Relaxed structures: V

In pure V, a fraction x of the V atoms was replaced by Ta. Every composition used one cell of 4 atoms, and the atoms and the lattice relaxed.

TaV3 (Fm-3m), relaxed in PBE (ABINIT):
{"group": "Fm-3m", "cell": {"a": 6.178}, "sites": [["Ta", "4a", 0, 0, 0], ["V", "4b", 0, 0, 0.5], ["V", "8c", 0.25, 0.25, 0.25]]}

TaV (Pm-3m), relaxed in PBE (ABINIT):
{"group": "Pm-3m", "cell": {"a": 3.17}, "sites": [["Ta", "1a", 0, 0, 0], ["V", "1b", 0.5, 0.5, 0.5]]}

Ta3V (Fm-3m), relaxed in PBE (ABINIT):
{"group": "Fm-3m", "cell": {"a": 6.501}, "sites": [["Ta", "4b", 0, 0, 0.5], ["Ta", "8c", 0.25, 0.25, 0.25], ["V", "4a", 0, 0, 0]]}
